CsBe3FeF9 (P1)

The starting structure is that of RbBe3ZnF9 (P-6c2), with Zn replaced by Fe, and Rb replaced by Cs.

Method
VASP relaxed the atoms and the lattice in PBE+U, with PBE PAW potentials (Be, F, Fe_pv, Cs_sv), a 520 eV cutoff, Gaussian smearing of 0.05 eV, U = 5.3 eV on Fe d and 4×4×2 k-points along the computed cell's own vectors. r2SCAN was run once at that geometry, with no U, from the same starting spins. The spins are collinear and spin–orbit coupling is left out, so no moment has an orbital part. An atom's moment is the part within a sphere round it, so the atoms' moments needn't add up to the cell's. In a test, such moments on V to Ni lay typically 0.2 to 0.4 μB from measured ordered moments. In a test, a search of spin orders like the one below ended with antiparallel spins for three in four known antiferromagnets, and with parallel ones for seven in eight ferromagnets.

Computing times, on virtual CPUs of a shared server
Method | k-points | Work | Runs | Total CPU time
PBE+U (VASP) | 4×4×2 | 1 cell of 28 atoms, relaxed | 9 | 20 h
r2SCAN (VASP) | 4×4×2 | 1 cell of 28 atoms, fixed geometry | 1 | 3.5 h
A total includes any relaxation, mostly from another method's geometry, and further runs for band edges, spin states, other properties or references, whose cells and meshes can differ.

The relaxed crystal lies within 0.1 Å of the higher symmetry P-6c2. In a test of crystals so near a higher symmetry, about one in twenty had stopped over 1 meV per atom short of its minimum. The PBE+U formation energy is against the pure elements, each relaxed by the same method but with no U on Fe. It includes the fitted corrections of Wang et al. (2021) that the Materials Project uses: −0.462 eV for each F and −2.256 eV for each Fe. In a test on known compounds, such values lay typically 0.05 eV per atom from measured enthalpies, and over 0.18 in one case of ten. It doesn't show whether the crystal is stable against other compounds.

Results
Property | Method and value
Net spin moment of the 28-atom cell | PBE+U gives 8.00 μB, r2SCAN gives 8.00 μB
Formation energy | PBE+U gives −3.327 eV/atom
Volume | PBE+U gives 14.95 Å³ per atom

In PBE+U the state given has parallel spins, and a gap at the computed k-points. Its spins started with sizes of 5 μB on Fe. The crystal was first relaxed from a start with parallel spins, and one other pattern of signs was then tried at that geometry. The first state was taken further. The other had antiparallel spins that cancel, and lay 2 meV per atom of Fe above it. So small a difference leaves the true order open. While the symmetry was kept, the lowest of these states had partly filled d levels and no gap. So it was relaxed again with no symmetry, which lets the d orbitals fill otherwise. That lowered it by 84 meV per atom, and gave the structure and values here. The orders weren't compared again. Any distortions of under 0.02 Å were then averaged out. The crystal started in the space group P-6c2 and ended in P1. That change may belong to this one state at 0 K, and need not be seen in a sample.

Structure
The crystal is triclinic (P1). Its 28-atom cell in POSCAR format:
CsBe3FeF9
1.0
6.9412 0.0122 -0.0052
-3.4601 5.9963 -0.0129
-0.0075 -0.0257 10.0438
Be F Fe Cs
6 18 2 2
Direct
0.5344 0.5932 0.2478
0.5318 0.9389 0.7479
0.0587 0.5917 0.7497
0.4054 0.4638 0.7503
0.4078 0.9417 0.2496
0.061 0.4676 0.2506
0.4315 0.3551 0.6227
0.9192 0.5588 0.6217
0.6454 0.0736 0.6219
0.641 0.5637 0.3753
0.5712 0.8422 0.2489
0.2722 0.4303 0.2447
0.1599 0.7306 0.2542
0.1569 0.4274 0.7512
0.2694 0.8399 0.7449
0.5684 0.7269 0.752
0.6471 0.5685 0.1212
0.9284 0.3543 0.3771
0.439 0.0822 0.3769
0.4294 0.0748 0.1228
0.9216 0.3623 0.1229
0.4317 0.3527 0.8769
0.9245 0.5708 0.8758
0.6373 0.0777 0.8761
0.6681 0.3333 0.4993
0.6666 0.333 0.9992
0.0003 0.998 0.4993
0.9994 0.0027 0.9994

Spin moments in μB, in the same order of atoms:
PBE+U: 0.00 0.00 0.00 0.00 0.00 0.00 0.01 0.02 0.02 0.02 0.00 0.00 0.00 0.00 0.00 0.00 0.02 0.01 0.02 0.01 0.02 0.02 0.01 0.02 3.80 3.80 0.00 0.00
r2SCAN: 0.00 0.00 0.00 0.00 0.00 0.00 0.02 0.04 0.02 0.02 0.00 0.00 0.00 0.00 0.00 0.00 0.03 0.02 0.03 0.02 0.03 0.03 0.02 0.03 3.73 3.73 0.00 0.00